Relaxed structures: Mg2Sn

Films of Mg2Sn with (111) faces were cut to different thicknesses. Each has the bulk's composition, and bare surfaces. The in-plane lattice was held at the bulk's, and all atoms relaxed.

The (111) surface of Mg2Sn (Fm-3m), 3.9 Å film, relaxed in PBE (GPAW):
3
Lattice="4.8099 0 0 -2.4049 4.1655 0 0 0 14.9659" pbc="T T F"
Mg 0 0 6.7
Sn 2.405 1.388 7.483
Mg 0 2.777 8.266

The (111) surface of Mg2Sn (Fm-3m), 7.9 Å film, relaxed in PBE (GPAW):
6
Lattice="4.8099 0 0 -2.4049 4.1655 0 0 0 18.8978" pbc="T T F"
Mg 0 0 6.8
Sn 2.405 1.388 7.363
Mg 0 2.777 8.553
Mg 2.405 1.388 10.345
Sn 0 2.777 11.535
Mg 0 0 12.098

The (111) surface of Mg2Sn (Fm-3m), 11.8 Å film, relaxed in PBE (GPAW):
9
Lattice="4.8099 0 0 -2.4049 4.1655 0 0 0 22.8297" pbc="T T F"
Mg 0 0 6.783
Sn 2.405 1.388 7.378
Mg 0 2.777 8.505
Mg 2.405 1.388 10.394
Sn 0 2.777 11.415
Mg 0 0 12.436
Mg 0 2.777 14.325
Sn 0 0 15.452
Mg 2.405 1.388 16.047

The (111) surface of Mg2Sn (Fm-3m), 15.7 Å film, relaxed in PBE (GPAW):
12
Lattice="4.8099 0 0 -2.4049 4.1655 0 0 0 26.7616" pbc="T T F"
Mg 0 0 6.782
Sn 2.405 1.388 7.38
Mg 0 2.777 8.508
Mg 2.405 1.388 10.392
Sn 0 2.777 11.424
Mg 0 0 12.392
Mg 0 2.777 14.37
Sn 0 0 15.337
Mg 2.405 1.388 16.37
Mg 0 0 18.253
Sn 2.405 1.388 19.382
Mg 0 2.777 19.979
